Relaxed structures: CeRhCd2In3

In CeRhCd2In3, every Cd atom was replaced by Zn, Ag or Hg. Each began in the structure of CeRhCd2In3, and the atoms and the lattice relaxed within its symmetry.

CeRhCd2In3 (P-4m2), spin-polarized, relaxed in PBEsol (VASP):
{"group": "P-4m2", "cell": {"a": 4.609, "c": 7.451}, "sites": [["Cd", "2g", 0, 0.5, 0.703], ["Ce", "1a", 0, 0, 0], ["In", "1b", 0.5, 0.5, 0], ["In", "2g", 0, 0.5, 0.3104], ["Rh", "1d", 0, 0, 0.5]]}

CeRhZn2In3 (P-4m2), held on the lattice of CeRhCd2In3, spin-polarized, relaxed in PBEsol (VASP):
{"group": "P-4m2", "cell": {"a": 4.609, "c": 7.451}, "sites": [["Ce", "1a", 0, 0, 0], ["In", "1b", 0.5, 0.5, 0], ["In", "2g", 0, 0.5, 0.313], ["Rh", "1d", 0, 0, 0.5], ["Zn", "2g", 0, 0.5, 0.6908]]}
